Tetragonal Lu3Co2Zn from first principles

This crystal was modelled from Y3Co2Zn (P4/mmm) by replacing Y by Lu.

How was it computed?
Our DFT code relaxed the cell in PBEsol, with our DFT code's soft PAW datasets, plane waves to 420 eV, Gaussian smearing of 0.1 eV. A copy was also relaxed with the hybrid HSE06 (our DFT code), the machine-learned potential PET-OMat-S and r2SCAN (our DFT code).

Computing times, on virtual CPUs of a shared Intel Xeon server
Method | k-points | One run
PBEsol (our DFT code) | 11×11×4 | 76 s on 6 CPUs
r2SCAN (our DFT code) | 11×11×4 | 70 s on 6 CPUs
HSE06 (our DFT code) | 9×9×3 | 90 s on 8 CPUs
PET-OMat-S | n/a | under 1 s on 1 CPU
PBEsol+DMFT (w2dynamics) | 12×12×4 | not given
One run is the wall time to compute the 6-atom cell from scratch, at fixed geometry with those k-points, plus any analysis of its bands, orbitals and charges, which differs between methods. DMFT's k-points and times are for primitive cells, which can have fewer atoms, and one run covers its bands and all the iterations of its loop.

HSE06 tends to make a metal's bands too wide and its moments too large, so a GGA is often nearer to measurement. The density of states is a broadened average over interpolated bands, and can be 20% or more from the value at the Fermi level itself. The spins were started parallel, and another order may lie lower.

What does the calculation predict?
Property | PBEsol | HSE06 | PET-OMat-S | r2SCAN
Formation energy (eV/atom) | −0.273 | n/a | −0.302 | −0.296
Spin moment per atom (μB) | 0.09 | 0.20 | n/a | 0.15
Volume per atom (Å³) | 17.74 | n/a | 18.78 | 18.72
Bulk modulus (GPa) | 95 | n/a | 74 | 82
Density of states at E_F (states/eV per atom) | 0.57 | 0.49 | n/a | 0.55
Shear modulus (GPa) | 52 | n/a | 40 | 51
Debye temperature from elasticity (K) | 276 | n/a | 244 | 274
Highest phonon at Γ (cm⁻¹) | 176 | n/a | 162 | 173

It has no band gap in PBEsol, and the states at the Fermi level are mainly Lu d and Co d. It has none in HSE06 either. GAM in the program VASP disagrees on the formation energy, giving −0.072 eV/atom. Dynamical mean-field theory (PBEsol+DMFT in w2dynamics; U = 7.3 eV and J = 0.88 eV on Co d; no 4f states) describes the paramagnet at 600 K. Such results depend on U and J. The paramagnet is a Fermi liquid. It has a mass enhancement of 1.6 and no large unscreened d moment.

What is known of its stability?
At 0 K, PBEsol finds no imaginary vibration at the zone centre.

Where are the atoms?
The crystal is tetragonal (P4/mmm). Its primitive cell in extended XYZ format, in Å:
6
Lattice="3.2429 0 0 0 3.2429 0 0 0 10.1214" pbc="T T T"
Co 1.621 1.621 1.632
Co 1.621 1.621 8.489
Zn 1.621 1.621 5.061
Lu 0 0 0
Lu 0 0 3.163
Lu 0 0 6.958